Relaxed structures: Fe3Ni2

The outermost plane of Ni on both faces of a (001) film of Fe3Ni2 was replaced by Co, Pd or Pt. The film has 10 atoms in its cell. They relaxed, at the in-plane lattice that an earlier step gave it.

A (001) film of Fe3Ni2, about 13 Å thick ({100} on the underlying tetragonal axes), spin-polarized, relaxed in PBEsol (VASP):
10
Lattice="3.1734 0 0 0 2.6189 0 0 0 24.8107" pbc="T T F"
Ni 1.587 1.309 6.541
Fe 0 0 7.732
Fe 1.587 1.309 9.112
Fe 0 0 10.487
Ni 1.587 1.309 11.739
Ni 0 0 13.071
Fe 1.587 1.309 14.324
Fe 0 0 15.698
Fe 1.587 1.309 17.079
Ni 0 0 18.27

A (001) film of Fe3Ni2, about 13 Å thick ({100} on the underlying tetragonal axes), with Co for the outermost Ni, spin-polarized, relaxed in PBEsol (VASP):
10
Lattice="3.1734 0 0 0 2.6189 0 0 0 24.7301" pbc="T T F"
Co 1.587 1.309 6.513
Fe 0 0 7.689
Fe 1.587 1.309 9.087
Fe 0 0 10.449
Ni 1.587 1.309 11.7
Ni 0 0 13.03
Fe 1.587 1.309 14.281
Fe 0 0 15.643
Fe 1.587 1.309 17.041
Co 0 0 18.217

A (001) film of Fe3Ni2, about 13 Å thick ({100} on the underlying tetragonal axes), with Pd for the outermost Ni, spin-polarized, relaxed in PBEsol (VASP):
10
Lattice="3.1734 0 0 0 2.6189 0 0 0 24.7301" pbc="T T F"
Pd 1.587 1.309 6.223
Fe 0 0 7.72
Fe 1.587 1.309 9.064
Fe 0 0 10.455
Ni 1.587 1.309 11.695
Ni 0 0 13.035
Fe 1.587 1.309 14.275
Fe 0 0 15.666
Fe 1.587 1.309 17.01
Pd 0 0 18.507

A (001) film of Fe3Ni2, about 13 Å thick ({100} on the underlying tetragonal axes), with Pt for the outermost Ni, spin-polarized, relaxed in PBEsol (VASP):
10
Lattice="3.1734 0 0 0 2.6189 0 0 0 24.7301" pbc="T T F"
Pt 1.587 1.309 6.236
Fe 0 0 7.702
Fe 1.587 1.309 9.072
Fe 0 0 10.453
Ni 1.587 1.309 11.698
Ni 0 0 13.032
Fe 1.587 1.309 14.277
Fe 0 0 15.658
Fe 1.587 1.309 17.028
Pt 0 0 18.494
